Crystal record: Zr10Ge4BiSb (I422)

This crystal was derived from Zr5Ge2Bi (I4/mcm) by replacing 50% of the Bi by Sb in an ordered pattern.

r2SCAN: meta-GGA DFT (VASP), gave the structure
PBEsol: plane-wave DFT (GPAW), relaxed for itself
MACE-MPA-0: machine-learned potential, relaxed for itself
BEEF-vdW: plane-wave DFT (VASP), at the r2SCAN geometry

Computing times, on virtual CPUs of a shared Intel Xeon server
Method | k-points | One run
r2SCAN (VASP) | 6×6×6 | not given
r2SCAN (GPAW) | 6×6×6 | 33 min on 8 CPUs
PBEsol (GPAW) | 6×6×6 | 10 min on 8 CPUs
BEEF-vdW (VASP) | 6×6×6 | not given
MACE-MPA-0 | n/a | under 1 s on 1 CPU
One run is the wall time to compute the 16-atom cell from scratch, at fixed geometry with those k-points, plus any analysis of its bands, orbitals and charges, which differs between methods.

BEEF-vdW is a GGA with nonlocal correlation for dispersion forces, fitted with surface chemistry in mind. The density of states is a broadened average over interpolated bands, and can be 20% or more from the value at the Fermi level itself. The k-mesh alone can make changes of about 3% in the density of states, so its trend here is hardly resolved.

Formation energy (eV/atom): r2SCAN gives −0.809, PBEsol gives −0.815, MACE-MPA-0 gives −0.737
Volume per atom (Å³): r2SCAN gives 20.84, PBEsol gives 20.16, MACE-MPA-0 gives 20.88
Bulk modulus (GPa): MACE-MPA-0 gives 109
Density of states within 0.4 eV of E_F (states/eV per atom): r2SCAN gives 0.83, PBEsol gives 0.87, BEEF-vdW gives 0.90

It has no band gap in r2SCAN, and the states at the Fermi level are mainly Zr d.

At 0 K, MACE-MPA-0 finds no imaginary vibration at the zone centre.

The crystal is tetragonal (I422). Its primitive cell in POSCAR format:
Zr10Ge4BiSb
1.0
6.4668 -3.5902 3.5902
6.4668 3.5902 -3.5902
-6.4668 3.5902 3.5902
Ge Zr Sb Bi
4 10 1 1
Direct
0.862 0.362 0.2241
0.138 0.638 0.7759
0.362 0.138 0.5
0.638 0.862 0.5
0.9993 0.9993 0
0.5007 0.5007 0
0.809 0.3008 0.8204
0.1992 0.691 0.1796
0.3008 0.4804 0.4917
0.691 0.5113 0.4917
0.4804 0.9887 0.1796
0.5113 0.0196 0.8204
0.9887 0.809 0.5083
0.0196 0.1992 0.5083
0.25 0.25 0
0.75 0.75 0